Computed properties of La3YO4I4 (I4mm)

La3YO4I4 was built from LaOI (P4/nmm) by replacing 25% of the La by Y in an ordered pattern.

The geometry is from PBE+D3(BJ) (420 eV cutoff) under symmetry constraints. Values from the machine-learned potential MACE-MPA-0+D3(BJ) follow a separate relaxation.

Computing times, on virtual CPUs of a shared Intel Xeon (Granite Rapids) server
Method | k-points | One run
PBE+D3(BJ) | 4×4×4 | 98 s on 1 CPU
MACE-MPA-0+D3(BJ) | n/a | under 1 s on 1 CPU
One run is the wall time to compute the 12-atom cell from scratch, at fixed geometry with those k-points, plus any analysis of its bands, orbitals and charges, which differs between methods.

Spin-orbit coupling is left out of the properties listed below, though the crystal holds I. The formation energy's elemental references include the I2 molecule.

The crystal is tetragonal (I4mm). Its primitive cell in extended XYZ format, in Å:
12
Lattice="-4.0844 4.0844 0 -4.0844 -4.0844 0 4.0844 0 9.0667" pbc="T T T"
O 0 4.048 9.034
O 0 0.036 9.034
O -2.006 2.042 9.034
O 2.006 2.042 9.034
I 2.042 0 6.034
I -2.042 0 6.034
I -4.084 -2.042 3.055
I -4.084 2.042 3.074
Y 0 2.042 8.012
La 0 -2.042 7.823
La -6.127 0 1.183
La -2.042 0 1.183

Y has 4 I at 3.50 and 4 O at 2.25 Å.

Property | PBE+D3(BJ) | MACE-MPA-0+D3(BJ)
Band gap (eV) | 3.25 | n/a
Formation energy (eV/atom) | −2.971 | −3.094
Volume per atom (Å³) | 25.21 | 25.00
Bulk modulus (GPa) | 33 | 36
Harmonic-mean electron mass (m_e) | 0.877 | n/a
Harmonic-mean hole mass (m_e) | 0.64 | n/a
Shear modulus (GPa) | 23 | 27

In PBE+D3(BJ) the gap is direct in this ordered cell; the valence edge is mainly I p; the conduction edge is mainly La f and La d.

At 0 K, PBE+D3(BJ) finds no imaginary vibration at the zone centre. Its PBE+D3(BJ) energy of mixing from LaOI and YOI in the P4/nmm structure is +10 meV/atom.